BaSrPt2O6 (P3m1)

This crystal was modelled from BaIrO3 (P63mc) by replacing 50% of the Ba by Sr in an ordered pattern, then replacing Ir by Pt.

How was it computed?
VASP relaxed the cell in r2SCAN, with PBE PAW potentials (O, Sr_sv, Ba_sv_GW, Pt), a 520 eV cutoff, Gaussian smearing of 0.1 eV. That geometry also served for the hybrid HSE06 (VASP). A copy was also relaxed with PBEsol (GPAW) and the machine-learned potential SevenNet-l3i5.

Computing times, on virtual CPUs of a shared Intel Xeon server
Method | k-points | One run
r2SCAN (VASP) | 6×6×6 | not given
r2SCAN (GPAW) | 6×6×6 | 12 min on 8 CPUs
PBEsol (GPAW) | 6×6×6 | 2 min on 4 CPUs
MS2 (VASP) | 6×6×6 | not given
mBEEF (VASP) | 6×6×6 | not given
HSE06 (VASP) | 6×6×6 | not given
SevenNet-l3i5 | n/a | under 1 s on 1 CPU
One run is the wall time to compute the 10-atom cell from scratch, at fixed geometry with those k-points, plus any analysis of its bands, orbitals and charges, which differs between methods. HSE06 (VASP) takes its exact exchange from every second k-point along each axis.

A machine-learned potential finds that this structure, once disturbed, distorts and gains at least 23 meV per atom. Spin-orbit coupling is left out of the properties listed below, though the crystal holds Pt.

What does the calculation predict?
Property | r2SCAN | HSE06 | PBEsol | SevenNet-l3i5
Band gap (eV) | 2.18 | 3.55 | 1.84 | n/a
Formation energy (eV/atom) | −1.706 | n/a | −1.555 | −1.461
Volume per atom (Å³) | 15.20 | n/a | 14.95 | 15.81
Harmonic-mean electron mass (m_e) | 2.496 | n/a | 2.547 | n/a
Harmonic-mean hole mass (m_e) | 2.34 | n/a | 2.31 | n/a

In r2SCAN the gap is indirect; the valence edge is mainly Pt d and O p; the conduction edge is mainly Pt d and O p.

What is known of its stability?
At 0 K, SevenNet-l3i5 finds it unstable, with imaginary vibration at the zone centre (down to 73i cm⁻¹).

Where are the atoms?
Trigonal, P3m1 (No. 156), with a = 5.616 Å, c = 5.565 Å
O 3d (0.1534, 0.3068, 0.600), 3d (0.3048, 0.1524, 0.097)
Sr 1b (1/3, 2/3, 0.941)
Ba 1c (2/3, 1/3, 0.471)
Pt 1a (0, 0, 0.847), 1a (0, 0, 0.346)